Relaxed structures: HgO

In HgO, every Hg atom was replaced by Mg, Zn or Cd. Each began in the structure of HgO, and the atoms and the lattice relaxed within its symmetry.

ZnO (R-3m), relaxed in r2SCAN+D3(BJ) (VASP):
{"group": "R-3m", "cell": {"a": 3.015, "c": 7.374}, "sites": [["O", "3b", 0, 0, 0.5], ["Zn", "3a", 0, 0, 0]]}

ZnO (started in R-3m), relaxed in PBE+D3(BJ) (VASP):
{"group": "Fm-3m", "cell": {"a": 4.302}, "sites": [["O", "4a", 0, 0, 0], ["Zn", "4b", 0, 0, 0.5]]}

CdO (P3221), held on the lattice of HgO, relaxed in r2SCAN+D3(BJ) (VASP):
{"group": "P3_221", "cell": {"a": 3.584, "c": 8.747}, "sites": [["Cd", "3a", 0, 0.4955, "1/3"], ["O", "3b", 0, 0.4977, "5/6"]]}

CdO (P3221), held on the lattice of HgO, relaxed in PBE+D3(BJ) (VASP):
{"group": "P3_221", "cell": {"a": 3.649, "c": 8.813}, "sites": [["Cd", "3a", 0, 0.4915, "1/3"], ["O", "3b", 0, 0.498, "5/6"]]}
